Crystal record: InAuN2 (R-3m)

InAuN2 was built from InAlSb2 (R-3m; itself made from InSb by substitution) by replacing Sb by N, then replacing Al by Au.

How was it computed?
PBEsol: plane-wave DFT (our DFT code), gave the structure
PET-MAD-S 1.6: machine-learned potential, relaxed for itself

Computing times, on virtual CPUs of a shared Intel Xeon (Granite Rapids) server
Method | k-points | One run
PBEsol (our DFT code) | 15×15×15 | 2.3 min on 1 CPU
r2SCAN (VASP) | 15×15×15 | not given
PET-MAD-S 1.6 | n/a | under 1 s on 1 CPU
One run is the wall time to compute the 4-atom cell from scratch, at fixed geometry with those k-points, plus any analysis of its bands, orbitals and charges, which differs between methods.

A machine-learned potential finds that this structure, once disturbed, distorts and gains at least 188 meV per atom. The density of states is a broadened average over interpolated bands, and can be 20% or more from the value at the Fermi level itself. PBEsol: This metal's phonons change too much with the k-mesh or smearing to give. The Fermi velocity is from interpolated bands, which at times puts it 10 to 20% too low.

What does the calculation predict?
Formation energy (eV/atom): PBEsol gives 0.952, PET-MAD-S 1.6 gives 0.971
Volume per atom (Å³): PBEsol gives 12.44, PET-MAD-S 1.6 gives 12.58
Density of states at E_F (states/eV per atom): PBEsol gives 0.57
Mean Fermi velocity (10⁵ m/s): PBEsol gives 5.1

It has no band gap in PBEsol, and the states at the Fermi level are mainly N p and Au d.

What is known of its stability?
At 0 K, PBEsol finds it unstable, with imaginary vibration at the zone centre (down to 238i cm⁻¹). In PBEsol it is unstable against its elements.

Where are the atoms?
data_InAuN2
_symmetry_space_group_name_H-M 'R-3m'
_symmetry_Int_Tables_number 166
_cell_length_a 3.299
_cell_length_b 3.299
_cell_length_c 15.835
_cell_angle_alpha 90
_cell_angle_beta 90
_cell_angle_gamma 120
loop_
_atom_site_label
_atom_site_fract_x
_atom_site_fract_y
_atom_site_fract_z
Au1 0 0 0.5
In1 0 0 0
N1 0 0 0.2486